Relaxed structures: TiN

Superlattices of TiN and ScN were built with (001) interfaces. Each has n planes of Ti and then n of Sc, and n was varied. Each stands free: its atoms and lattice relaxed, so the two kinds of layer share one in-plane lattice. The two pure crystals are given unstrained, in the same structure.

ScTiN2 (P4/mmm), 1 + 1 superlattice, relaxed in PBEsol (our DFT code):
{"group": "P4/mmm", "cell": {"a": 3.061, "c": 4.316}, "sites": [["N", "1b", 0, 0, 0.5], ["N", "1c", 0.5, 0.5, 0], ["Sc", "1a", 0, 0, 0], ["Ti", "1d", 0.5, 0.5, 0.5]]}

ScTiN2 (P4/mmm), 1 + 1 superlattice, relaxed in PBE (VASP):
{"group": "P4/mmm", "cell": {"a": 3.097, "c": 4.367}, "sites": [["N", "1b", 0, 0, 0.5], ["N", "1c", 0.5, 0.5, 0], ["Sc", "1a", 0, 0, 0], ["Ti", "1d", 0.5, 0.5, 0.5]]}

ScTiN2 (P4/mmm), 1 + 1 superlattice, relaxed in r2SCAN (our DFT code):
{"group": "P4/mmm", "cell": {"a": 3.083, "c": 4.349}, "sites": [["N", "1b", 0, 0, 0.5], ["N", "1c", 0.5, 0.5, 0], ["Sc", "1a", 0, 0, 0], ["Ti", "1d", 0.5, 0.5, 0.5]]}

ScTiN2 (P4/nmm), 2 + 2 superlattice, relaxed in PBEsol (our DFT code):
{"group": "P4/nmm", "origin": 2, "cell": {"a": 3.064, "c": 8.648}, "sites": [["N", "2c", 0.25, 0.25, 0.3816], ["N", "2c", 0.25, 0.25, 0.867], ["Sc", "2c", 0.25, 0.25, 0.1299], ["Ti", "2c", 0.25, 0.25, 0.6202]]}

ScTiN2 (P4/nmm), 2 + 2 superlattice, relaxed in PBE (VASP):
{"group": "P4/nmm", "origin": 2, "cell": {"a": 3.099, "c": 8.756}, "sites": [["N", "2c", 0.25, 0.25, 0.3818], ["N", "2c", 0.25, 0.25, 0.8671], ["Sc", "2c", 0.25, 0.25, 0.1304], ["Ti", "2c", 0.25, 0.25, 0.6195]]}

ScTiN2 (P4/nmm), 2 + 2 superlattice, relaxed in r2SCAN (our DFT code):
{"group": "P4/nmm", "origin": 2, "cell": {"a": 3.086, "c": 8.717}, "sites": [["N", "2c", 0.25, 0.25, 0.382], ["N", "2c", 0.25, 0.25, 0.8671], ["Sc", "2c", 0.25, 0.25, 0.1303], ["Ti", "2c", 0.25, 0.25, 0.6195]]}
